Relaxed structures: BaNiO3

In BaNiO3, one Ni atom in 6 was replaced by Ca, Sc or Hf. All runs used one cell of 30 atoms, in which the atoms and the lattice relaxed.

Ca substituting for Ni in BaNiO3 (P63/mmc), 1 in 6, spin-polarized, relaxed in r2SCAN:
{"group": "R-3", "cell": {"a": 9.826, "c": 14.998}, "sites": [["Ba", "18f", 0.0011, 0.3382, 0.9107], ["Ca", "3a", 0, 0, 0], ["Ni", "3b", 0, 0, 0.5], ["Ni", "6c", 0, 0, 0.177], ["Ni", "6c", 0, 0, 0.3396], ["O", "18f", 0.0001, 0.8547, 0.5795], ["O", "18f", 0.0007, 0.1453, 0.7386], ["O", "18f", 0.0014, 0.1574, 0.1091]]}

Ca substituting for Ni in BaNiO3 (P63/mmc), 1 in 6, spin-polarized, relaxed in PBEsol:
{"group": "R-3", "cell": {"a": 9.699, "c": 15.037}, "sites": [["Ba", "18f", 0.0016, 0.3374, 0.9098], ["Ca", "3a", 0, 0, 0], ["Ni", "3b", 0, 0, 0.5], ["Ni", "6c", 0, 0, 0.1778], ["Ni", "6c", 0, 0, 0.3399], ["O", "18f", 0.0002, 0.8531, 0.5793], ["O", "18f", 0.0005, 0.1468, 0.738], ["O", "18f", 0.0016, 0.1595, 0.1095]]}

Sc substituting for Ni in BaNiO3 (P63/mmc), 1 in 6, spin-polarized, relaxed in r2SCAN:
{"group": "R-3", "cell": {"a": 9.841, "c": 14.634}, "sites": [["Ba", "18f", 0.0014, 0.3307, 0.2443], ["Ni", "3b", 0, 0, 0.5], ["Ni", "6c", 0, 0, 0.172], ["Ni", "6c", 0, 0, 0.3366], ["O", "18f", 0.0001, 0.1451, 0.7439], ["O", "18f", 0.0004, 0.8549, 0.5813], ["O", "18f", 0.0004, 0.1549, 0.0971], ["Sc", "3a", 0, 0, 0]]}

Sc substituting for Ni in BaNiO3 (P63/mmc), 1 in 6, spin-polarized, relaxed in PBEsol:
{"group": "R-3", "cell": {"a": 9.728, "c": 14.618}, "sites": [["Ba", "18f", 0.0014, 0.3304, 0.2433], ["Ni", "3b", 0, 0, 0.5], ["Ni", "6c", 0, 0, 0.1716], ["Ni", "6c", 0, 0, 0.3364], ["O", "18f", 0.0002, 0.1467, 0.7444], ["O", "18f", 0.0003, 0.1567, 0.0968], ["O", "18f", 0.0006, 0.8534, 0.5814], ["Sc", "3a", 0, 0, 0]]}

Hf substituting for Ni in BaNiO3 (P63/mmc), 1 in 6, relaxed in r2SCAN:
{"group": "R-3", "cell": {"a": 9.893, "c": 14.656}, "sites": [["Ba", "18f", 0.0017, 0.3426, 0.9097], ["Hf", "3a", 0, 0, 0], ["Ni", "3b", 0, 0, 0.5], ["Ni", "6c", 0, 0, 0.1732], ["Ni", "6c", 0, 0, 0.3369], ["O", "18f", 0.0008, 0.8551, 0.5815], ["O", "18f", 0.0008, 0.1448, 0.7451], ["O", "18f", 0.001, 0.1555, 0.0949]]}

Hf substituting for Ni in BaNiO3 (P63/mmc), 1 in 6, relaxed in PBEsol:
{"group": "R-3", "cell": {"a": 9.782, "c": 14.642}, "sites": [["Ba", "18f", 0.0017, 0.3429, 0.9086], ["Hf", "3a", 0, 0, 0], ["Ni", "3b", 0, 0, 0.5], ["Ni", "6c", 0, 0, 0.1726], ["Ni", "6c", 0, 0, 0.3367], ["O", "18f", 0.001, 0.8536, 0.5816], ["O", "18f", 0.001, 0.1464, 0.7454], ["O", "18f", 0.001, 0.1574, 0.0948]]}
